Relaxed structures: ZrSi2O6

A uniaxial stress strained ZrSi2O6 along [100]. Positive strain is tensile. Indices refer to the conventional cell of the ordered crystal (C222). The atoms and the rest of the lattice relaxed, so that the only stress is the imposed one.

ZrSi2O6 (C222), -2% uniaxial strain along [100], relaxed in PBE (VASP):
{"group": "C222", "cell": {"a": 5.107, "b": 10.007, "c": 6.105}, "sites": [["O", "4h", 0, 0.2214, 0.5], ["O", "8l", 0.2052, 0.3813, 0.1889], ["Si", "4k", 0.25, 0.25, 0.343], ["Zr", "2b", 0, 0.5, 0]]}

ZrSi2O6 (C222), -1% uniaxial strain along [100], relaxed in PBE (VASP):
{"group": "C222", "cell": {"a": 5.159, "b": 9.99, "c": 6.074}, "sites": [["O", "4h", 0, 0.2226, 0.5], ["O", "8l", 0.2054, 0.3816, 0.1892], ["Si", "4k", 0.25, 0.25, 0.3438], ["Zr", "2b", 0, 0.5, 0]]}

ZrSi2O6 (C222), +1% uniaxial strain along [100], relaxed in PBE (VASP):
{"group": "C222", "cell": {"a": 5.263, "b": 9.957, "c": 6.009}, "sites": [["O", "4h", 0, 0.2244, 0.5], ["O", "8l", 0.2057, 0.3823, 0.1897], ["Si", "4k", 0.25, 0.25, 0.3456], ["Zr", "2b", 0, 0.5, 0]]}

ZrSi2O6 (C222), +2% uniaxial strain along [100], relaxed in PBE (VASP):
{"group": "C222", "cell": {"a": 5.315, "b": 9.942, "c": 5.978}, "sites": [["O", "4h", 0, 0.2248, 0.5], ["O", "8l", 0.2053, 0.3825, 0.1902], ["Si", "4k", 0.25, 0.25, 0.3466], ["Zr", "2b", 0, 0.5, 0]]}

ZrSi2O6 (C222), +2% uniaxial strain along [100], other dimensions held, relaxed in PBE (VASP):
{"group": "C222", "cell": {"a": 5.315, "b": 9.974, "c": 6.042}, "sites": [["O", "4h", 0, 0.2243, 0.5], ["O", "8l", 0.202, 0.3818, 0.1909], ["Si", "4k", 0.25, 0.25, 0.347], ["Zr", "2b", 0, 0.5, 0]]}
